Relaxed structures: Zr3Nb2MoN6

The amount of O in Zr3Nb2MoN6 was varied, by putting it in place of one N atom (site 2 of 3) in cells of 48 and 12 atoms. In each cell the atoms and the lattice relaxed.

Zr3Nb2MoN6 (P-6m2), relaxed in r2SCAN+SOC:
{"group": "P-6m2", "cell": {"a": 3.042, "c": 16.734}, "sites": [["Mo", "1b", 0, 0, 0.5], ["N", "2i", "2/3", "1/3", 0.0869], ["N", "2i", "2/3", "1/3", 0.2467], ["N", "2i", "2/3", "1/3", 0.4229], ["Nb", "2g", 0, 0, 0.1668], ["Zr", "1c", "1/3", "2/3", 0], ["Zr", "2h", "1/3", "2/3", 0.3332]]}

Zr3Nb2MoN6 (P-6m2), relaxed in HSEsol:
{"group": "P-6m2", "cell": {"a": 3.006, "c": 16.533}, "sites": [["Mo", "1b", 0, 0, 0.5], ["N", "2i", "2/3", "1/3", 0.0867], ["N", "2i", "2/3", "1/3", 0.2462], ["N", "2i", "2/3", "1/3", 0.4243], ["Nb", "2g", 0, 0, 0.1664], ["Zr", "1c", "1/3", "2/3", 0], ["Zr", "2h", "1/3", "2/3", 0.3327]]}

O substituting for N (site 2 of 3) in Zr3Nb2MoN6 (P-6m2), 4.17% O, relaxed in r2SCAN:
{"group": "P3m1", "cell": {"a": 6.075, "c": 16.799}, "sites": [["Mo", "1c", "2/3", "1/3", 0.4993], ["Mo", "3d", 0.1665, 0.333, 0.4995], ["N", "1a", 0, 0, 0.0872], ["N", "1a", 0, 0, 0.2467], ["N", "1a", 0, 0, 0.4227], ["N", "1a", 0, 0, 0.5761], ["N", "1a", 0, 0, 0.9125], ["N", "3d", 0, 0.5, 0.2467], ["N", "3d", 0.0001, 0.5, 0.7539], ["N", "3d", 0.0002, 0.5001, 0.4226], ["N", "3d", 0.0004, 0.5002, 0.576], ["N", "3d", 0.0015, 0.5007, 0.9137], ["N", "3d", 0.5002, 0.0004, 0.0874], ["Nb", "1c", "2/3", "1/3", 0.167], ["Nb", "1c", "2/3", "1/3", 0.8332], ["Nb", "3d", 0.1666, 0.3333, 0.167], ["Nb", "3d", 0.1692, 0.3383, 0.835], ["O", "1a", 0, 0, 0.7533], ["Zr", "1b", "1/3", "2/3", 0.0015], ["Zr", "1b", "1/3", "2/3", 0.333], ["Zr", "1b", "1/3", "2/3", 0.6666], ["Zr", "3d", 0.3329, 0.1664, 0.0006], ["Zr", "3d", 0.3333, 0.1666, 0.333], ["Zr", "3d", 0.3369, 0.1685, 0.6648]]}

O substituting for N (site 2 of 3) in Zr3Nb2MoN6 (P-6m2), 4.17% O, relaxed in PBEsol:
{"group": "P3m1", "cell": {"a": 6.046, "c": 16.588}, "sites": [["Mo", "1c", "2/3", "1/3", 0.4995], ["Mo", "3d", 0.1665, 0.333, 0.4997], ["N", "1a", 0, 0, 0.0874], ["N", "1a", 0, 0, 0.2472], ["N", "1a", 0, 0, 0.4224], ["N", "1a", 0, 0, 0.5769], ["N", "1a", 0, 0, 0.9122], ["N", "3d", 0, 0.5, 0.2473], ["N", "3d", 0.0002, 0.5001, 0.4223], ["N", "3d", 0.0003, 0.5002, 0.5766], ["N", "3d", 0.0014, 0.5007, 0.9134], ["N", "3d", 0.5001, 0.0001, 0.7532], ["N", "3d", 0.5001, 0.0003, 0.0875], ["Nb", "1c", "2/3", "1/3", 0.1674], ["Nb", "1c", "2/3", "1/3", 0.8329], ["Nb", "3d", 0.1666, 0.3333, 0.1674], ["Nb", "3d", 0.169, 0.3379, 0.8344], ["O", "1a", 0, 0, 0.7527], ["Zr", "1b", "1/3", "2/3", 0.0012], ["Zr", "1b", "1/3", "2/3", 0.3335], ["Zr", "1b", "1/3", "2/3", 0.6662], ["Zr", "3d", 0.333, 0.1665, 0.0005], ["Zr", "3d", 0.3333, 0.1666, 0.3335], ["Zr", "3d", 0.3367, 0.1684, 0.6644]]}

O substituting for N (site 2 of 3) in Zr3Nb2MoN6 (P-6m2), 4.17% O, relaxed in r2SCAN+SOC:
{"group": "P3m1", "cell": {"a": 6.076, "c": 16.795}, "sites": [["Mo", "1c", "2/3", "1/3", 0.4993], ["Mo", "3d", 0.1665, 0.333, 0.4995], ["N", "1a", 0, 0, 0.0872], ["N", "1a", 0, 0, 0.2467], ["N", "1a", 0, 0, 0.4227], ["N", "1a", 0, 0, 0.5762], ["N", "1a", 0, 0, 0.9126], ["N", "3d", 0, 0.5, 0.2467], ["N", "3d", 0, 0.5, 0.7539], ["N", "3d", 0.0002, 0.5001, 0.4226], ["N", "3d", 0.0004, 0.5002, 0.576], ["N", "3d", 0.0015, 0.5007, 0.9137], ["N", "3d", 0.5002, 0.0004, 0.0874], ["Nb", "1c", "2/3", "1/3", 0.167], ["Nb", "1c", "2/3", "1/3", 0.8332], ["Nb", "3d", 0.1666, 0.3333, 0.167], ["Nb", "3d", 0.1691, 0.3383, 0.8349], ["O", "1a", 0, 0, 0.7533], ["Zr", "1b", "1/3", "2/3", 0.0014], ["Zr", "1b", "1/3", "2/3", 0.333], ["Zr", "1b", "1/3", "2/3", 0.6666], ["Zr", "3d", 0.3329, 0.1665, 0.0006], ["Zr", "3d", 0.3333, 0.1666, 0.333], ["Zr", "3d", 0.3369, 0.1685, 0.6648]]}

O substituting for N (site 2 of 3) in Zr3Nb2MoN6 (P-6m2), 4.17% O, relaxed in HSE06:
{"group": "P3m1", "cell": {"a": 6.04, "c": 16.677}, "sites": [["Mo", "1c", "2/3", "1/3", 0.4992], ["Mo", "3d", 0.1664, 0.3328, 0.4995], ["N", "1a", 0, 0, 0.0873], ["N", "1a", 0, 0, 0.2465], ["N", "1a", 0, 0, 0.4232], ["N", "1a", 0, 0, 0.5756], ["N", "1a", 0, 0, 0.9126], ["N", "3d", 0, 0.5, 0.2466], ["N", "3d", 0, 0.5, 0.7541], ["N", "3d", 0.0003, 0.5002, 0.423], ["N", "3d", 0.0006, 0.5003, 0.5754], ["N", "3d", 0.0016, 0.5008, 0.9137], ["N", "3d", 0.5002, 0.0004, 0.0874], ["Nb", "1c", "2/3", "1/3", 0.167], ["Nb", "1c", "2/3", "1/3", 0.8334], ["Nb", "3d", 0.1666, 0.3333, 0.1669], ["Nb", "3d", 0.1691, 0.3381, 0.835], ["O", "1a", 0, 0, 0.7538], ["Zr", "1b", "1/3", "2/3", 0.0014], ["Zr", "1b", "1/3", "2/3", 0.3328], ["Zr", "1b", "1/3", "2/3", 0.6666], ["Zr", "3d", 0.3328, 0.1664, 0.0007], ["Zr", "3d", 0.3332, 0.1666, 0.3329], ["Zr", "3d", 0.3371, 0.1686, 0.665]]}

O substituting for N (site 2 of 3) in Zr3Nb2MoN6 (P-6m2), 4.17% O, relaxed in HSEsol:
{"group": "P3m1", "cell": {"a": 6.006, "c": 16.577}, "sites": [["Mo", "1c", "2/3", "1/3", 0.4993], ["Mo", "3d", 0.1664, 0.3328, 0.4997], ["N", "1a", 0, 0, 0.0872], ["N", "1a", 0, 0, 0.2466], ["N", "1a", 0, 0, 0.423], ["N", "1a", 0, 0, 0.5756], ["N", "1a", 0, 0, 0.9125], ["N", "3d", 0, 0.5, 0.2466], ["N", "3d", 0, 0.5, 0.754], ["N", "3d", 0.0004, 0.5002, 0.423], ["N", "3d", 0.0004, 0.5002, 0.5756], ["N", "3d", 0.0014, 0.5007, 0.9137], ["N", "3d", 0.5002, 0.0004, 0.0874], ["Nb", "1c", "2/3", "1/3", 0.167], ["Nb", "1c", "2/3", "1/3", 0.8333], ["Nb", "3d", 0.1666, 0.3333, 0.167], ["Nb", "3d", 0.1689, 0.3379, 0.8349], ["O", "1a", 0, 0, 0.7536], ["Zr", "1b", "1/3", "2/3", 0.0013], ["Zr", "1b", "1/3", "2/3", 0.3329], ["Zr", "1b", "1/3", "2/3", 0.6666], ["Zr", "3d", 0.3329, 0.1664, 0.0006], ["Zr", "3d", 0.3333, 0.1666, 0.3329], ["Zr", "3d", 0.3368, 0.1684, 0.665]]}

O substituting for N (site 2 of 3) in Zr3Nb2MoN6 (P-6m2), 16.7% O, relaxed in r2SCAN:
12
Lattice="3.0267 0 0 -1.5133 2.6212 0 0 0 16.9992" pbc="T T T"
Zr 0 1.747 0.067
N 1.513 0.874 1.518
Nb 0 0 2.856
N 1.513 0.874 4.192
Zr 0 1.747 5.645
N 1.513 0.874 7.158
Mo 0 0 8.446
N 1.513 0.874 9.753
Zr 0 1.747 11.229
O 1.513 0.874 12.837
Nb 0 0 14.251
N 1.513 0.874 15.543

O substituting for N (site 2 of 3) in Zr3Nb2MoN6 (P-6m2), 16.7% O, relaxed in PBEsol:
12
Lattice="3.0159 0 0 -1.508 2.6118 0 0 0 16.7372" pbc="T T T"
Zr 0 1.741 0.053
N 1.508 0.871 1.489
Nb 0 0 2.813
N 1.508 0.871 4.137
Zr 0 1.741 5.572
N 1.508 0.871 7.046
Mo 0 0 8.327
N 1.508 0.871 9.624
Zr 0 1.741 11.053
O 1.508 0.871 12.618
Nb 0 0 14.023
N 1.508 0.871 15.3

O substituting for N (site 2 of 3) in Zr3Nb2MoN6 (P-6m2), 16.7% O, relaxed in r2SCAN+SOC:
12
Lattice="3.0272 0 0 -1.5136 2.6216 0 0 0 16.9946" pbc="T T T"
Zr 0 1.748 0.066
N 1.514 0.874 1.517
Nb 0 0 2.855
N 1.514 0.874 4.192
Zr 0 1.748 5.644
N 1.514 0.874 7.156
Mo 0 0 8.444
N 1.514 0.874 9.751
Zr 0 1.748 11.226
O 1.514 0.874 12.834
Nb 0 0 14.247
N 1.514 0.874 15.539

O substituting for N (site 2 of 3) in Zr3Nb2MoN6 (P-6m2), 16.7% O, relaxed in HSE06:
12
Lattice="3.0079 0 0 -1.5039 2.6049 0 0 0 16.9087" pbc="T T T"
Zr 0 1.737 0.073
N 1.504 0.868 1.512
Nb 0 0 2.837
N 1.504 0.868 4.161
Zr 0 1.737 5.604
N 1.504 0.868 7.139
Mo 0 0 8.394
N 1.504 0.868 9.672
Zr 0 1.737 11.178
O 1.504 0.868 12.786
Nb 0 0 14.179
N 1.504 0.868 15.462

O substituting for N (site 2 of 3) in Zr3Nb2MoN6 (P-6m2), 16.7% O, relaxed in HSEsol:
12
Lattice="2.9917 0 0 -1.4958 2.5909 0 0 0 16.783" pbc="T T T"
Zr 0 1.727 0.068
N 1.496 0.864 1.499
Nb 0 0 2.817
N 1.496 0.864 4.133
Zr 0 1.727 5.567
N 1.496 0.864 7.084
Mo 0 0 8.336
N 1.496 0.864 9.609
Zr 0 1.727 11.099
O 1.496 0.864 12.686
Nb 0 0 14.065
N 1.496 0.864 15.343
